Relaxed structures: HgZn2S2Te

In HgZn2S2Te, one Te atom in 8 (next to 4 Zn) was replaced by P, Se or Sb. All runs used one cell of 48 atoms, in which the atoms and the lattice relaxed.

HgZn2S2Te (P3m1), relaxed in r2SCAN+rVV10:
{"group": "P3m1", "cell": {"a": 4.053, "c": 20.307}, "sites": [["Hg", "1a", 0, 0, 0.525], ["Hg", "1c", "2/3", "1/3", 0.3157], ["S", "1a", 0, 0, 0.1219], ["S", "1a", 0, 0, 0.6479], ["S", "1b", "1/3", "2/3", 0.2676], ["S", "1c", "2/3", "1/3", 0.7944], ["Te", "1b", "1/3", "2/3", 0.956], ["Te", "1c", "2/3", "1/3", 0.4526], ["Zn", "1a", 0, 0, 0.0081], ["Zn", "1b", "1/3", "2/3", 0.1536], ["Zn", "1b", "1/3", "2/3", 0.8271], ["Zn", "1c", "2/3", "1/3", 0.68]]}

HgZn2S2Te (P3m1), relaxed in PBEsol0:
{"group": "P3m1", "cell": {"a": 4.051, "c": 20.062}, "sites": [["Hg", "1a", 0, 0, 0.4776], ["Hg", "1c", "2/3", "1/3", 0.6821], ["S", "1a", 0, 0, 0.3542], ["S", "1a", 0, 0, 0.8768], ["S", "1b", "1/3", "2/3", 0.7297], ["S", "1c", "2/3", "1/3", 0.2066], ["Te", "1b", "1/3", "2/3", 0.0439], ["Te", "1c", "2/3", "1/3", 0.5462], ["Zn", "1a", 0, 0, 0.9918], ["Zn", "1b", "1/3", "2/3", 0.174], ["Zn", "1b", "1/3", "2/3", 0.8445], ["Zn", "1c", "2/3", "1/3", 0.3226]]}

P substituting for Te (next to 4 Zn) in HgZn2S2Te (P3m1), 1 in 8, spin-polarized, relaxed in r2SCAN:
{"group": "P3m1", "cell": {"a": 8.085, "c": 20.335}, "sites": [["Hg", "1b", "1/3", "2/3", 0.5283], ["Hg", "1c", "2/3", "1/3", 0.3165], ["Hg", "3d", 0.1677, 0.3355, 0.3125], ["Hg", "3d", 0.3291, 0.1646, 0.5262], ["P", "1a", 0, 0, 0.9576], ["S", "1a", 0, 0, 0.267], ["S", "1b", "1/3", "2/3", 0.1205], ["S", "1b", "1/3", "2/3", 0.65], ["S", "1c", "2/3", "1/3", 0.7954], ["S", "3d", 0.1655, 0.331, 0.7971], ["S", "3d", 0.3311, 0.1655, 0.119], ["S", "3d", 0.3328, 0.1664, 0.6483], ["S", "3d", 0.5013, 0.0026, 0.2654], ["Te", "1c", "2/3", "1/3", 0.4535], ["Te", "3d", 0.168, 0.336, 0.4515], ["Te", "3d", 0.5028, 0.0055, 0.9573], ["Zn", "1a", 0, 0, 0.1517], ["Zn", "1a", 0, 0, 0.8436], ["Zn", "1b", "1/3", "2/3", 0.0055], ["Zn", "1c", "2/3", "1/3", 0.6823], ["Zn", "3d", 0.0034, 0.5017, 0.8291], ["Zn", "3d", 0.1656, 0.3311, 0.6839], ["Zn", "3d", 0.2992, 0.1496, 0.0028], ["Zn", "3d", 0.5011, 0.0023, 0.1496]]}

P substituting for Te (next to 4 Zn) in HgZn2S2Te (P3m1), 1 in 8, spin-polarized, relaxed in PBEsol:
{"group": "P3m1", "cell": {"a": 8.017, "c": 20.217}, "sites": [["Hg", "1b", "1/3", "2/3", 0.5288], ["Hg", "1c", "2/3", "1/3", 0.3144], ["Hg", "3d", 0.1676, 0.3353, 0.3125], ["Hg", "3d", 0.3307, 0.1653, 0.5264], ["P", "1a", 0, 0, 0.9572], ["S", "1a", 0, 0, 0.2675], ["S", "1b", "1/3", "2/3", 0.1205], ["S", "1b", "1/3", "2/3", 0.6502], ["S", "1c", "2/3", "1/3", 0.7956], ["S", "3d", 0.1652, 0.3305, 0.7973], ["S", "3d", 0.331, 0.1655, 0.1193], ["S", "3d", 0.3329, 0.1665, 0.6483], ["S", "3d", 0.5008, 0.0015, 0.2655], ["Te", "1c", "2/3", "1/3", 0.4522], ["Te", "3d", 0.168, 0.3361, 0.4514], ["Te", "3d", 0.5032, 0.0065, 0.9573], ["Zn", "1a", 0, 0, 0.1521], ["Zn", "1a", 0, 0, 0.8428], ["Zn", "1b", "1/3", "2/3", 0.0056], ["Zn", "1c", "2/3", "1/3", 0.6822], ["Zn", "3d", 0.0032, 0.5016, 0.8288], ["Zn", "3d", 0.1656, 0.3312, 0.6838], ["Zn", "3d", 0.2991, 0.1495, 0.0035], ["Zn", "3d", 0.5009, 0.0018, 0.1495]]}

P substituting for Te (next to 4 Zn) in HgZn2S2Te (P3m1), 1 in 8, spin-polarized, relaxed in r2SCAN+rVV10:
{"group": "P3m1", "cell": {"a": 8.035, "c": 20.262}, "sites": [["Hg", "1b", "1/3", "2/3", 0.5286], ["Hg", "1c", "2/3", "1/3", 0.3167], ["Hg", "3d", 0.1679, 0.3357, 0.3128], ["Hg", "3d", 0.3289, 0.1644, 0.5264], ["P", "1a", 0, 0, 0.9573], ["S", "1a", 0, 0, 0.2669], ["S", "1b", "1/3", "2/3", 0.1206], ["S", "1b", "1/3", "2/3", 0.6502], ["S", "1c", "2/3", "1/3", 0.7954], ["S", "3d", 0.1653, 0.3306, 0.7971], ["S", "3d", 0.3311, 0.1655, 0.1191], ["S", "3d", 0.3328, 0.1664, 0.6484], ["S", "3d", 0.5014, 0.0027, 0.2652], ["Te", "1c", "2/3", "1/3", 0.4534], ["Te", "3d", 0.1681, 0.3361, 0.4512], ["Te", "3d", 0.5029, 0.0058, 0.9572], ["Zn", "1a", 0, 0, 0.1517], ["Zn", "1a", 0, 0, 0.8432], ["Zn", "1b", "1/3", "2/3", 0.0057], ["Zn", "1c", "2/3", "1/3", 0.6821], ["Zn", "3d", 0.0032, 0.5016, 0.829], ["Zn", "3d", 0.1656, 0.3311, 0.6839], ["Zn", "3d", 0.2992, 0.1496, 0.003], ["Zn", "3d", 0.5012, 0.0023, 0.1494]]}

P substituting for Te (next to 4 Zn) in HgZn2S2Te (P3m1), 1 in 8, spin-polarized, relaxed in PBEsol0:
{"group": "P3m1", "cell": {"a": 8.022, "c": 20.108}, "sites": [["Hg", "1b", "1/3", "2/3", 0.5268], ["Hg", "1c", "2/3", "1/3", 0.3151], ["Hg", "3d", 0.1674, 0.3349, 0.3138], ["Hg", "3d", 0.3314, 0.1657, 0.5247], ["P", "1a", 0, 0, 0.9574], ["S", "1a", 0, 0, 0.2692], ["S", "1b", "1/3", "2/3", 0.1216], ["S", "1b", "1/3", "2/3", 0.6483], ["S", "1c", "2/3", "1/3", 0.7948], ["S", "3d", 0.1654, 0.3309, 0.7963], ["S", "3d", 0.3312, 0.1656, 0.1204], ["S", "3d", 0.333, 0.1665, 0.6466], ["S", "3d", 0.5005, 0.001, 0.2675], ["Te", "1c", "2/3", "1/3", 0.4526], ["Te", "3d", 0.1678, 0.3355, 0.4521], ["Te", "3d", 0.503, 0.006, 0.9573], ["Zn", "1a", 0, 0, 0.1531], ["Zn", "1a", 0, 0, 0.8422], ["Zn", "1b", "1/3", "2/3", 0.006], ["Zn", "1c", "2/3", "1/3", 0.6808], ["Zn", "3d", 0.0031, 0.5016, 0.8283], ["Zn", "3d", 0.1656, 0.3313, 0.6823], ["Zn", "3d", 0.2999, 0.15, 0.0037], ["Zn", "3d", 0.5009, 0.0019, 0.1508]]}

Se substituting for Te (next to 4 Zn) in HgZn2S2Te (P3m1), 1 in 8, relaxed in r2SCAN:
{"group": "P3m1", "cell": {"a": 8.122, "c": 20.329}, "sites": [["Hg", "1b", "1/3", "2/3", 0.5276], ["Hg", "1c", "2/3", "1/3", 0.3192], ["Hg", "3d", 0.1678, 0.3356, 0.3138], ["Hg", "3d", 0.3275, 0.1637, 0.5248], ["S", "1a", 0, 0, 0.2674], ["S", "1b", "1/3", "2/3", 0.1213], ["S", "1b", "1/3", "2/3", 0.6505], ["S", "1c", "2/3", "1/3", 0.7945], ["S", "3d", 0.1653, 0.3305, 0.7967], ["S", "3d", 0.3307, 0.1654, 0.1194], ["S", "3d", 0.3326, 0.1663, 0.6482], ["S", "3d", 0.5018, 0.0035, 0.2663], ["Se", "1a", 0, 0, 0.957], ["Te", "1c", "2/3", "1/3", 0.4552], ["Te", "3d", 0.1684, 0.3368, 0.4519], ["Te", "3d", 0.5004, 0.0008, 0.9563], ["Zn", "1a", 0, 0, 0.1534], ["Zn", "1a", 0, 0, 0.8342], ["Zn", "1b", "1/3", "2/3", 0.0074], ["Zn", "1c", "2/3", "1/3", 0.6802], ["Zn", "3d", 0.0004, 0.5002, 0.8278], ["Zn", "3d", 0.1653, 0.3307, 0.682], ["Zn", "3d", 0.3194, 0.1597, 0.0049], ["Zn", "3d", 0.5006, 0.0012, 0.1519]]}

Se substituting for Te (next to 4 Zn) in HgZn2S2Te (P3m1), 1 in 8, relaxed in PBEsol:
{"group": "P3m1", "cell": {"a": 8.063, "c": 20.163}, "sites": [["Hg", "1b", "1/3", "2/3", 0.5278], ["Hg", "1c", "2/3", "1/3", 0.3171], ["Hg", "3d", 0.1676, 0.3351, 0.3144], ["Hg", "3d", 0.3296, 0.1648, 0.5247], ["S", "1a", 0, 0, 0.2682], ["S", "1b", "1/3", "2/3", 0.1217], ["S", "1b", "1/3", "2/3", 0.6505], ["S", "1c", "2/3", "1/3", 0.7946], ["S", "3d", 0.1653, 0.3305, 0.7966], ["S", "3d", 0.3308, 0.1654, 0.12], ["S", "3d", 0.3328, 0.1664, 0.6479], ["S", "3d", 0.501, 0.002, 0.2668], ["Se", "1a", 0, 0, 0.9569], ["Te", "1c", "2/3", "1/3", 0.4538], ["Te", "3d", 0.1684, 0.3369, 0.4522], ["Te", "3d", 0.5005, 0.001, 0.9562], ["Zn", "1a", 0, 0, 0.1538], ["Zn", "1a", 0, 0, 0.8338], ["Zn", "1b", "1/3", "2/3", 0.0075], ["Zn", "1c", "2/3", "1/3", 0.6798], ["Zn", "3d", 0.0003, 0.5002, 0.8274], ["Zn", "3d", 0.1653, 0.3306, 0.6815], ["Zn", "3d", 0.3192, 0.1596, 0.0052], ["Zn", "3d", 0.5005, 0.0009, 0.152]]}

Se substituting for Te (next to 4 Zn) in HgZn2S2Te (P3m1), 1 in 8, relaxed in r2SCAN+rVV10:
{"group": "P3m1", "cell": {"a": 8.074, "c": 20.254}, "sites": [["Hg", "1b", "1/3", "2/3", 0.528], ["Hg", "1c", "2/3", "1/3", 0.3203], ["Hg", "3d", 0.168, 0.336, 0.3137], ["Hg", "3d", 0.3261, 0.1631, 0.5251], ["S", "1a", 0, 0, 0.2673], ["S", "1b", "1/3", "2/3", 0.1216], ["S", "1b", "1/3", "2/3", 0.6508], ["S", "1c", "2/3", "1/3", 0.7944], ["S", "3d", 0.1652, 0.3304, 0.7967], ["S", "3d", 0.3307, 0.1654, 0.1194], ["S", "3d", 0.3325, 0.1662, 0.6484], ["S", "3d", 0.5022, 0.0043, 0.2662], ["Se", "1a", 0, 0, 0.9568], ["Te", "1c", "2/3", "1/3", 0.4557], ["Te", "3d", 0.1687, 0.3373, 0.4515], ["Te", "3d", 0.5004, 0.0007, 0.9561], ["Zn", "1a", 0, 0, 0.1533], ["Zn", "1a", 0, 0, 0.8342], ["Zn", "1b", "1/3", "2/3", 0.0077], ["Zn", "1c", "2/3", "1/3", 0.6799], ["Zn", "3d", 0.0003, 0.5002, 0.8276], ["Zn", "3d", 0.1653, 0.3306, 0.682], ["Zn", "3d", 0.3193, 0.1596, 0.005], ["Zn", "3d", 0.5008, 0.0015, 0.1518]]}

Se substituting for Te (next to 4 Zn) in HgZn2S2Te (P3m1), 1 in 8, relaxed in PBEsol0:
{"group": "P3m1", "cell": {"a": 8.075, "c": 20.0}, "sites": [["Hg", "1b", "1/3", "2/3", 0.5249], ["Hg", "1c", "2/3", "1/3", 0.3179], ["Hg", "3d", 0.1673, 0.3346, 0.3175], ["Hg", "3d", 0.3319, 0.166, 0.5225], ["S", "1a", 0, 0, 0.2703], ["S", "1b", "1/3", "2/3", 0.1224], ["S", "1b", "1/3", "2/3", 0.6485], ["S", "1c", "2/3", "1/3", 0.7937], ["S", "3d", 0.1653, 0.3306, 0.7956], ["S", "3d", 0.3309, 0.1654, 0.1209], ["S", "3d", 0.333, 0.1665, 0.6464], ["S", "3d", 0.5003, 0.0007, 0.2689], ["Se", "1a", 0, 0, 0.957], ["Te", "1c", "2/3", "1/3", 0.454], ["Te", "3d", 0.1678, 0.3355, 0.4536], ["Te", "3d", 0.5005, 0.001, 0.9562], ["Zn", "1a", 0, 0, 0.1554], ["Zn", "1a", 0, 0, 0.833], ["Zn", "1b", "1/3", "2/3", 0.0074], ["Zn", "1c", "2/3", "1/3", 0.6778], ["Zn", "3d", 0.0004, 0.5002, 0.8265], ["Zn", "3d", 0.1654, 0.3309, 0.6792], ["Zn", "3d", 0.3193, 0.1597, 0.0052], ["Zn", "3d", 0.5003, 0.0006, 0.1536]]}

Sb substituting for Te (next to 4 Zn) in HgZn2S2Te (P3m1), 1 in 8, spin-polarized, relaxed in r2SCAN:
{"group": "P3m1", "cell": {"a": 8.12, "c": 20.496}, "sites": [["Hg", "1b", "1/3", "2/3", 0.524], ["Hg", "1c", "2/3", "1/3", 0.3121], ["Hg", "3d", 0.166, 0.332, 0.3161], ["Hg", "3d", 0.3373, 0.1687, 0.5258], ["S", "1a", 0, 0, 0.2675], ["S", "1b", "1/3", "2/3", 0.121], ["S", "1b", "1/3", "2/3", 0.6459], ["S", "1c", "2/3", "1/3", 0.7945], ["S", "3d", 0.0024, 0.5012, 0.2677], ["S", "3d", 0.1676, 0.3353, 0.7931], ["S", "3d", 0.3339, 0.1669, 0.6476], ["S", "3d", 0.3346, 0.1673, 0.1228], ["Sb", "1a", 0, 0, 0.9549], ["Te", "1c", "2/3", "1/3", 0.4507], ["Te", "3d", 0.1655, 0.3311, 0.4528], ["Te", "3d", 0.5012, 0.0024, 0.9562], ["Zn", "1a", 0, 0, 0.1535], ["Zn", "1a", 0, 0, 0.8299], ["Zn", "1b", "1/3", "2/3", 0.0072], ["Zn", "1c", "2/3", "1/3", 0.6813], ["Zn", "3d", 0.0007, 0.5003, 0.1539], ["Zn", "3d", 0.0022, 0.5011, 0.827], ["Zn", "3d", 0.1675, 0.335, 0.6802], ["Zn", "3d", 0.3256, 0.1628, 0.0094]]}

Sb substituting for Te (next to 4 Zn) in HgZn2S2Te (P3m1), 1 in 8, spin-polarized, relaxed in PBEsol:
{"group": "P3m1", "cell": {"a": 8.059, "c": 20.331}, "sites": [["Hg", "1b", "1/3", "2/3", 0.5238], ["Hg", "1c", "2/3", "1/3", 0.3131], ["Hg", "3d", 0.1661, 0.3322, 0.3158], ["Hg", "3d", 0.3365, 0.1682, 0.5257], ["S", "1a", 0, 0, 0.268], ["S", "1b", "1/3", "2/3", 0.1215], ["S", "1b", "1/3", "2/3", 0.6456], ["S", "1c", "2/3", "1/3", 0.7945], ["S", "3d", 0.0018, 0.5009, 0.2683], ["S", "3d", 0.1675, 0.3351, 0.7931], ["S", "3d", 0.3338, 0.1669, 0.6473], ["S", "3d", 0.3346, 0.1673, 0.1234], ["Sb", "1a", 0, 0, 0.9546], ["Te", "1c", "2/3", "1/3", 0.451], ["Te", "3d", 0.1655, 0.331, 0.4526], ["Te", "3d", 0.5014, 0.0029, 0.9562], ["Zn", "1a", 0, 0, 0.1535], ["Zn", "1a", 0, 0, 0.8291], ["Zn", "1b", "1/3", "2/3", 0.0073], ["Zn", "1c", "2/3", "1/3", 0.6808], ["Zn", "3d", 0.0008, 0.5004, 0.154], ["Zn", "3d", 0.0021, 0.5011, 0.8267], ["Zn", "3d", 0.1675, 0.3351, 0.6797], ["Zn", "3d", 0.3253, 0.1627, 0.0097]]}

Sb substituting for Te (next to 4 Zn) in HgZn2S2Te (P3m1), 1 in 8, spin-polarized, relaxed in r2SCAN+rVV10:
{"group": "P3m1", "cell": {"a": 8.07, "c": 20.417}, "sites": [["Hg", "1b", "1/3", "2/3", 0.5242], ["Hg", "1c", "2/3", "1/3", 0.3114], ["Hg", "3d", 0.1658, 0.3317, 0.3168], ["Hg", "3d", 0.3388, 0.1694, 0.5261], ["S", "1a", 0, 0, 0.2674], ["S", "1b", "1/3", "2/3", 0.1209], ["S", "1b", "1/3", "2/3", 0.646], ["S", "1c", "2/3", "1/3", 0.7946], ["S", "3d", 0.0033, 0.5017, 0.2675], ["S", "3d", 0.1675, 0.3351, 0.7931], ["S", "3d", 0.334, 0.167, 0.6477], ["S", "3d", 0.3346, 0.1673, 0.123], ["Sb", "1a", 0, 0, 0.9546], ["Te", "1c", "2/3", "1/3", 0.4498], ["Te", "3d", 0.1653, 0.3306, 0.4528], ["Te", "3d", 0.5013, 0.0027, 0.956], ["Zn", "1a", 0, 0, 0.1533], ["Zn", "1a", 0, 0, 0.8295], ["Zn", "1b", "1/3", "2/3", 0.0071], ["Zn", "1c", "2/3", "1/3", 0.6813], ["Zn", "3d", 0.001, 0.5005, 0.1537], ["Zn", "3d", 0.0021, 0.501, 0.827], ["Zn", "3d", 0.1675, 0.335, 0.68], ["Zn", "3d", 0.3253, 0.1627, 0.0096]]}

Sb substituting for Te (next to 4 Zn) in HgZn2S2Te (P3m1), 1 in 8, spin-polarized, relaxed in PBEsol0 (doubtful: the k-mesh, or the interpolation on it, may be too coarse):
{"group": "P3m1", "cell": {"a": 8.073, "c": 20.14}, "sites": [["Hg", "1b", "1/3", "2/3", 0.5222], ["Hg", "1c", "2/3", "1/3", 0.3137], ["Hg", "3d", 0.1659, 0.3319, 0.3162], ["Hg", "3d", 0.3359, 0.168, 0.524], ["S", "1a", 0, 0, 0.2694], ["S", "1b", "1/3", "2/3", 0.1226], ["S", "1b", "1/3", "2/3", 0.6441], ["S", "1c", "2/3", "1/3", 0.7941], ["S", "3d", 0.0016, 0.5008, 0.2701], ["S", "3d", 0.1677, 0.3355, 0.7927], ["S", "3d", 0.3338, 0.1669, 0.6457], ["S", "3d", 0.3348, 0.1674, 0.1244], ["Sb", "1a", 0, 0, 0.9561], ["Te", "1c", "2/3", "1/3", 0.4517], ["Te", "3d", 0.1657, 0.3314, 0.453], ["Te", "3d", 0.5015, 0.003, 0.9569], ["Zn", "1a", 0, 0, 0.1529], ["Zn", "1a", 0, 0, 0.8306], ["Zn", "1b", "1/3", "2/3", 0.0064], ["Zn", "1c", "2/3", "1/3", 0.68], ["Zn", "3d", 0.0001, 0.5001, 0.154], ["Zn", "3d", 0.0024, 0.5012, 0.8276], ["Zn", "3d", 0.1676, 0.3351, 0.679], ["Zn", "3d", 0.3244, 0.1622, 0.0084]]}
